Relaxed structures: Ca5Au2Sn

One point defect at a time was put into Ca5Au2Sn: Sn-on-Ca antisite (site 1 of 3); Sn vacancy. The perfect cell has 32 atoms. Its lattice was held, and the atoms relaxed.

Ca5Au2Sn (Fmmm), relaxed in r2SCAN+SOC:
{"group": "Fmmm", "cell": {"a": 11.213, "b": 11.213, "c": 14.753}, "sites": [["Au", "8g", 0.1244, 0, 0], ["Au", "8h", 0, 0.1245, 0.5], ["Ca", "8e", 0.25, 0.25, 0], ["Ca", "16m", 0, 0.1735, 0.1393], ["Ca", "16n", 0.1736, 0, 0.3607], ["Sn", "8f", 0.25, 0.25, 0.25]]}

A neutral Sn-on-Ca antisite (site 1 of 3) in Ca5Au2Sn (Fmmm), 32-atom cell, relaxed in r2SCAN:
{"group": "C2/m", "cell": {"a": 11.246, "b": 14.746, "c": 11.246, "beta": 90.0}, "sites": [["Au", "4i", 0.1242, 0.5, 0.7499], ["Au", "4i", 0.1259, 0, 0.2546], ["Au", "4i", 0.2456, 0.5, 0.1273], ["Au", "4i", 0.2499, 0.5, 0.3764], ["Ca", "2b", 0, 0.5, 0], ["Ca", "2c", 0, 0, 0.5], ["Ca", "2d", 0, 0.5, 0.5], ["Ca", "8j", 0.0719, 0.135, 0.7625], ["Ca", "8j", 0.0777, 0.3611, 0.2515], ["Ca", "8j", 0.2358, 0.1346, 0.0713], ["Ca", "8j", 0.2497, 0.1391, 0.4218], ["Sn", "2a", 0, 0, 0], ["Sn", "4g", 0, 0.2608, 0], ["Sn", "4h", 0, 0.2472, 0.5]]}

A neutral Sn-on-Ca antisite (site 1 of 3) in Ca5Au2Sn (Fmmm), 32-atom cell, relaxed in PBEsol:
{"group": "C2/m", "cell": {"a": 11.146, "b": 14.535, "c": 11.146, "beta": 90.0}, "sites": [["Au", "4i", 0.1237, 0.5, 0.7502], ["Au", "4i", 0.1243, 0, 0.2529], ["Au", "4i", 0.2472, 0.5, 0.1255], ["Au", "4i", 0.2499, 0, 0.6232], ["Ca", "2b", 0, 0.5, 0], ["Ca", "2c", 0, 0, 0.5], ["Ca", "2d", 0, 0.5, 0.5], ["Ca", "8j", 0.0741, 0.1356, 0.7616], ["Ca", "8j", 0.0793, 0.3611, 0.2515], ["Ca", "8j", 0.237, 0.1352, 0.0735], ["Ca", "8j", 0.25, 0.3609, 0.5798], ["Sn", "2a", 0, 0, 0], ["Sn", "4g", 0, 0.259, 0], ["Sn", "4h", 0, 0.247, 0.5]]}

A neutral Sn-on-Ca antisite (site 1 of 3) in Ca5Au2Sn (Fmmm), 32-atom cell, relaxed in r2SCAN+SOC:
{"group": "C2/m", "cell": {"a": 11.213, "b": 14.753, "c": 11.213, "beta": 90.0}, "sites": [["Au", "4i", 0.1254, 0.5, 0.7497], ["Au", "4i", 0.1255, 0, 0.2541], ["Au", "4i", 0.2462, 0.5, 0.1267], ["Au", "4i", 0.2498, 0.5, 0.3753], ["Ca", "2b", 0, 0.5, 0], ["Ca", "2c", 0, 0, 0.5], ["Ca", "2d", 0, 0.5, 0.5], ["Ca", "8j", 0.0725, 0.1345, 0.7621], ["Ca", "8j", 0.0771, 0.3622, 0.2513], ["Ca", "8j", 0.2363, 0.134, 0.0719], ["Ca", "8j", 0.2495, 0.1382, 0.4225], ["Sn", "2a", 0, 0, 0], ["Sn", "4g", 0, 0.26, 0], ["Sn", "4h", 0, 0.2476, 0.5]]}

A neutral Sn vacancy in Ca5Au2Sn (Fmmm), 32-atom cell, relaxed in r2SCAN:
{"group": "C222", "cell": {"a": 11.246, "b": 14.746, "c": 11.246}, "sites": [["Au", "4k", 0.25, 0.25, 0.1224], ["Au", "4k", 0.25, 0.25, 0.3772], ["Au", "8l", 0.1223, 0.2501, 0.7468], ["Ca", "4g", 0, 0.2448, 0], ["Ca", "4h", 0, 0.239, 0.5], ["Ca", "8l", 0.079, 0.3877, 0.2471], ["Ca", "8l", 0.0818, 0.1082, 0.2497], ["Ca", "8l", 0.2478, 0.39, 0.918], ["Ca", "8l", 0.2496, 0.3892, 0.5788], ["Sn", "2a", 0, 0, 0], ["Sn", "2b", 0, 0.5, 0], ["Sn", "2d", 0, 0, 0.5]]}

A neutral Sn vacancy in Ca5Au2Sn (Fmmm), 32-atom cell, relaxed in PBEsol:
{"group": "C222", "cell": {"a": 11.146, "b": 14.535, "c": 11.146}, "sites": [["Au", "4k", 0.25, 0.25, 0.122], ["Au", "4k", 0.25, 0.25, 0.3782], ["Au", "8l", 0.1217, 0.2501, 0.747], ["Ca", "4g", 0, 0.2463, 0], ["Ca", "4h", 0, 0.2388, 0.5], ["Ca", "8l", 0.0803, 0.3881, 0.2476], ["Ca", "8l", 0.0829, 0.1082, 0.2494], ["Ca", "8l", 0.2484, 0.3901, 0.9173], ["Ca", "8l", 0.2493, 0.3895, 0.5804], ["Sn", "2a", 0, 0, 0], ["Sn", "2b", 0, 0.5, 0], ["Sn", "2d", 0, 0, 0.5]]}

A neutral Sn vacancy in Ca5Au2Sn (Fmmm), 32-atom cell, relaxed in r2SCAN+SOC:
{"group": "C222", "cell": {"a": 11.213, "b": 14.753, "c": 11.213}, "sites": [["Au", "4k", 0.25, 0.25, 0.123], ["Au", "4k", 0.25, 0.25, 0.3771], ["Au", "8l", 0.1227, 0.2504, 0.7468], ["Ca", "4g", 0, 0.2452, 0], ["Ca", "4h", 0, 0.2395, 0.5], ["Ca", "8l", 0.0791, 0.3867, 0.2468], ["Ca", "8l", 0.0812, 0.1093, 0.2497], ["Ca", "8l", 0.248, 0.389, 0.9185], ["Ca", "8l", 0.2498, 0.1118, 0.579], ["Sn", "2a", 0, 0, 0], ["Sn", "2b", 0, 0.5, 0], ["Sn", "2d", 0, 0, 0.5]]}
